Orthorhombic Ba2LaMn3O7 from first principles

The starting structure is that of Ba2LaCu3O7 (Pmmm), with Cu replaced by Mn.

VASP relaxed the atoms and the lattice in PBE+U, with PBE PAW potentials (O, Mn_pv, Ba_sv_GW, La), a 520 eV cutoff, Gaussian smearing of 0.05 eV, U = 3.9 eV on Mn d and 6×6×2 k-points along the computed cell's own vectors. r2SCAN was run once at that geometry, with no U, from the same starting spins. The spins are collinear and spin–orbit coupling is left out, so no moment has an orbital part. An atom's moment is the part within a sphere round it, so the atoms' moments needn't add up to the cell's. In a test, such moments on V to Ni lay typically 0.2 to 0.4 μB from measured ordered moments. In a test, a search of spin orders like the one below ended with antiparallel spins for three in four known antiferromagnets, and with parallel ones for seven in eight ferromagnets.

Computing times, on virtual CPUs of a shared server
Method | k-points | Work | Runs | Total CPU time
PBE+U (VASP) | 6×6×2 | 1 cell of 13 atoms, relaxed | 8 | 7.5 h
r2SCAN (VASP) | 6×6×2 | 1 cell of 13 atoms, fixed geometry | 1 | 61 min
A total includes any relaxation, mostly from another method's geometry, and further runs for band edges, spin states, other properties or references, whose cells and meshes can differ.

In a metal, r2SCAN tends to overstate moments. The PBE+U formation energy is against the pure elements, each relaxed by the same method but with no U on Mn. It includes the fitted corrections of Wang et al. (2021) that the Materials Project uses: −0.687 eV for each O and −1.668 eV for each Mn. In a test on known compounds, such values lay typically 0.05 eV per atom from measured enthalpies, and over 0.18 in one case of ten. It doesn't show whether the crystal is stable against other compounds.

The crystal is orthorhombic, Pmmm (No. 47), with a = 4.007 Å, b = 4.138 Å, c = 11.972 Å. These and the sites are of the conventional cell, and the computed one has 13 atoms.

Element | Site | Position | Spin moment in PBE+U (μB) | Spin moment in r2SCAN (μB)
O | 2t | 1/2, 1/2, 0.1642 | 0.02 | 0.08
O | 1b | 1/2, 0, 0 | −0.01 | −0.01
O | 2s | 1/2, 0, 0.3703 | 0.01 | 0.04
O | 2r | 0, 1/2, 0.3715 | 0.01 | 0.05
Mn | 2t | 1/2, 1/2, 0.3402 | 4.38 | 4.20
Mn | 1f | 1/2, 1/2, 0 | 4.26 | 3.67
Ba | 2q | 0, 0, 0.1841 | 0.01 | 0.00
La | 1c | 0, 0, 1/2 | 0.03 | 0.02

Property | Method and value
Net spin moment of the 13-atom cell | PBE+U gives 13.93 μB, r2SCAN gives 13.00 μB
Formation energy | PBE+U gives −2.674 eV/atom
Volume | PBE+U gives 15.27 Å³ per atom

In PBE+U the state given has parallel spins, and no gap or one of under 0.1 eV. Its spins started with sizes of 5 μB on Mn. The crystal was first relaxed from a start with parallel spins, and two other patterns of signs were then tried at that geometry. The first state is the one given. The nearest other had antiparallel spins that cancel, and lay 6 meV per atom of Mn above it. So small a difference leaves the true order open. The relaxation kept the symmetry of the atoms and their starting spins. Any distortions of under 0.02 Å were then averaged out. r2SCAN reached another spin state than PBE+U did.